Monoclinic RbNaFeO2 from first principles

The starting structure is that of KNaZnO2 (C2/c), with Zn replaced by Fe, and K replaced by Rb.

Method
VASP relaxed the atoms and the lattice in PBE+U, with PBE PAW potentials (O, Na_pv, Fe_pv, Rb_sv), a 520 eV cutoff, Gaussian smearing of 0.05 eV, U = 5.3 eV on Fe d and 5×5×5 k-points along the computed cell's own vectors. r2SCAN was run once at that geometry, with no U, from the same starting spins. The spins are collinear and spin–orbit coupling is left out, so no moment has an orbital part. An atom's moment is the part within a sphere round it, so the atoms' moments needn't add up to the cell's. In a test, such moments on V to Ni lay typically 0.2 to 0.4 μB from measured ordered moments. In a test, a search of spin orders like the one below ended with antiparallel spins for three in four known antiferromagnets, and with parallel ones for seven in eight ferromagnets.

Computing times, on virtual CPUs of a shared Intel Xeon server
Method | k-points | Work | Runs | Total CPU time
PBE+U (VASP) | 5×5×5 | 1 cell of 10 atoms, relaxed | 10 | 2.9 h
r2SCAN (VASP) | 5×5×5 | 1 cell of 10 atoms, fixed geometry | 1 | 22 min
A total includes any relaxation, mostly from another method's geometry, and further runs for band edges, spin states, other properties or references, whose cells and meshes can differ.

The atoms moved far, or the cell changed much in shape, as it relaxed. So its bonds may not be those of the starting structure. The PBE+U formation energy is against the pure elements, each relaxed by the same method but with no U on Fe. It includes the fitted corrections of Wang et al. (2021) that the Materials Project uses: −0.687 eV for each O and −2.256 eV for each Fe. In a test on known compounds, such values lay typically 0.05 eV per atom from measured enthalpies, and over 0.18 in one case of ten. It doesn't show whether the crystal is stable against other compounds.

Results
Property | Method and value
Net spin moment of the 10-atom cell | PBE+U gives 0.00 μB, r2SCAN gives 0.00 μB
Formation energy | PBE+U gives −1.486 eV/atom
Volume | PBE+U gives 16.77 Å³ per atom

In PBE+U the state given has antiparallel spins that cancel, and a gap at the computed k-points. Its spins started with sizes of 5 μB on Fe. The crystal was first relaxed from a start with parallel spins, and two other patterns of signs were then tried at that geometry. The lower lay 3 meV per atom of Fe below the first state, so it was relaxed in its turn and is the one given. The first had parallel spins, with a net moment of 8.00 μB for this cell. So small a difference leaves the true order open. The relaxation kept the symmetry of the atoms and their starting spins. Any distortions of under 0.02 Å were then averaged out.

Structure
The crystal is monoclinic (C2/c). Its 10-atom cell in JSON:
{"lattice_angstrom": [[3.2993, -5.2313, -0.091], [3.2993, 5.2313, -0.091], [-3.2229, 0.0, 4.9462]], "species": ["O", "O", "O", "O", "Na", "Na", "Fe", "Fe", "Rb", "Rb"], "fractional": [[0.7465, 0.5049, 0.0804], [0.4951, 0.2535, 0.4196], [0.5049, 0.7465, 0.5804], [0.2535, 0.4951, 0.9196], [0.7798, 0.2202, 0.75], [0.2202, 0.7798, 0.25], [0.5021, 0.4979, 0.25], [0.4979, 0.5021, 0.75], [0.8585, 0.1415, 0.25], [0.1415, 0.8585, 0.75]]}

Spin moments in μB, in the same order of atoms:
PBE+U: 0.00 0.00 0.00 0.00 0.00 0.00 3.68 −3.68 0.00 0.00
r2SCAN: 0.00 0.00 0.00 0.00 0.00 0.00 3.55 −3.55 0.00 0.00